Relaxed structures: TaSb2VO10

Biaxial strain was applied to TaSb2VO10 in the (010) plane. Positive strain is tensile. Indices refer to the conventional cell of the ordered crystal (Amm2). The atoms and the rest of the lattice relaxed, so that the only stress is the imposed one.

TaSb2VO10 (Amm2), +0.75% biaxial strain in the (010) plane, relaxed in PBEsol (VASP):
{"group": "Amm2", "cell": {"a": 6.988, "b": 6.881, "c": 9.384}, "sites": [["O", "2a", 0, 0, 0.9831], ["O", "2b", 0.5, 0, 0.5047], ["O", "4c", 0.2121, 0, 0.6992], ["O", "4c", 0.2829, 0, 0.1766], ["O", "4d", 0, 0.2237, 0.3015], ["O", "4e", 0.5, 0.2178, 0.8316], ["Sb", "2b", 0.5, 0, 0.2986], ["Sb", "2b", 0.5, 0, 0.7061], ["Ta", "2a", 0, 0, 0.1918], ["V", "2a", 0, 0, 0.798]]}

TaSb2VO10 (Amm2), +1.5% biaxial strain in the (010) plane, relaxed in PBEsol (VASP):
{"group": "Amm2", "cell": {"a": 7.04, "b": 6.869, "c": 9.454}, "sites": [["O", "2a", 0, 0, 0.9824], ["O", "2b", 0.5, 0, 0.5046], ["O", "4c", 0.213, 0, 0.7012], ["O", "4c", 0.282, 0, 0.1794], ["O", "4d", 0, 0.2239, 0.2993], ["O", "4e", 0.5, 0.2174, 0.8307], ["Sb", "2b", 0.5, 0, 0.2989], ["Sb", "2b", 0.5, 0, 0.705], ["Ta", "2a", 0, 0, 0.1901], ["V", "2a", 0, 0, 0.7979]]}

TaSb2VO10 (Amm2), +2.25% biaxial strain in the (010) plane, relaxed in PBEsol (VASP):
{"group": "Amm2", "cell": {"a": 7.092, "b": 6.858, "c": 9.524}, "sites": [["O", "2a", 0, 0, 0.9818], ["O", "2b", 0.5, 0, 0.5044], ["O", "4c", 0.2138, 0, 0.7035], ["O", "4c", 0.2811, 0, 0.1819], ["O", "4d", 0, 0.2241, 0.2972], ["O", "4e", 0.5, 0.2171, 0.8297], ["Sb", "2b", 0.5, 0, 0.299], ["Sb", "2b", 0.5, 0, 0.7039], ["Ta", "2a", 0, 0, 0.1886], ["V", "2a", 0, 0, 0.7978]]}

TaSb2VO10 (Amm2), +2.25% biaxial strain in the (010) plane, other dimensions held, relaxed in PBEsol (VASP):
{"group": "Amm2", "cell": {"a": 7.092, "b": 6.894, "c": 9.524}, "sites": [["O", "2a", 0, 0, 0.9819], ["O", "2b", 0.5, 0, 0.5045], ["O", "4c", 0.214, 0, 0.704], ["O", "4c", 0.2809, 0, 0.1823], ["O", "4d", 0, 0.2246, 0.2963], ["O", "4e", 0.5, 0.2177, 0.8288], ["Sb", "2b", 0.5, 0, 0.2992], ["Sb", "2b", 0.5, 0, 0.7043], ["Ta", "2a", 0, 0, 0.189], ["V", "2a", 0, 0, 0.798]]}
